Relaxed structures: HfSe2

The amount of Ru in HfSe2 was varied, by putting it in place of one Hf atom in cells of 27 and 12 atoms. In each cell the atoms and the lattice relaxed.

Ru substituting for Hf in HfSe2 (P-3m1), 11.1% Ru, spin-polarized, relaxed in r2SCAN+rVV10:
{"group": "R-3m", "cell": {"a": 11.131, "c": 18.606}, "sites": [["Hf", "6c", 0, 0, 0.3321], ["Hf", "18f", 0, 0.3292, 0], ["Ru", "3a", 0, 0, 0], ["Se", "18h", 0.1064, 0.2129, 0.9167], ["Se", "18h", 0.1099, 0.555, 0.9157], ["Se", "18h", 0.1108, 0.5554, 0.2489]]}

Ru substituting for Hf in HfSe2 (P-3m1), 11.1% Ru, spin-polarized, relaxed in rVV10:
{"group": "R-3m", "cell": {"a": 11.231, "c": 18.594}, "sites": [["Hf", "6c", 0, 0, 0.3319], ["Hf", "18f", 0, 0.3271, 0], ["Ru", "3a", 0, 0, 0], ["Se", "18h", 0.1065, 0.2131, 0.9139], ["Se", "18h", 0.1095, 0.5548, 0.9143], ["Se", "18h", 0.1105, 0.5553, 0.2469]]}

Ru substituting for Hf in HfSe2 (P-3m1), 25% Ru, spin-polarized, relaxed in r2SCAN+rVV10:
{"group": "C2/m", "cell": {"a": 12.372, "b": 7.298, "c": 8.849, "beta": 134.34}, "sites": [["Hf", "2b", 0, 0.5, 0], ["Hf", "4f", 0.25, 0.25, 0.5], ["Ru", "2a", 0, 0, 0], ["Se", "4i", 0.204, 0, 0.6667], ["Se", "4i", 0.2124, 0.5, 0.6788], ["Se", "8j", 0.0459, 0.2403, 0.8401]]}

Ru substituting for Hf in HfSe2 (P-3m1), 25% Ru, spin-polarized, relaxed in rVV10:
{"group": "C2/m", "cell": {"a": 12.354, "b": 7.381, "c": 8.884, "beta": 134.0}, "sites": [["Hf", "2b", 0, 0.5, 0], ["Hf", "4f", 0.25, 0.25, 0.5], ["Ru", "2a", 0, 0, 0], ["Se", "4i", 0.0312, 0, 0.3224], ["Se", "4i", 0.0344, 0.5, 0.3336], ["Se", "8j", 0.2093, 0.2415, 0.1607]]}
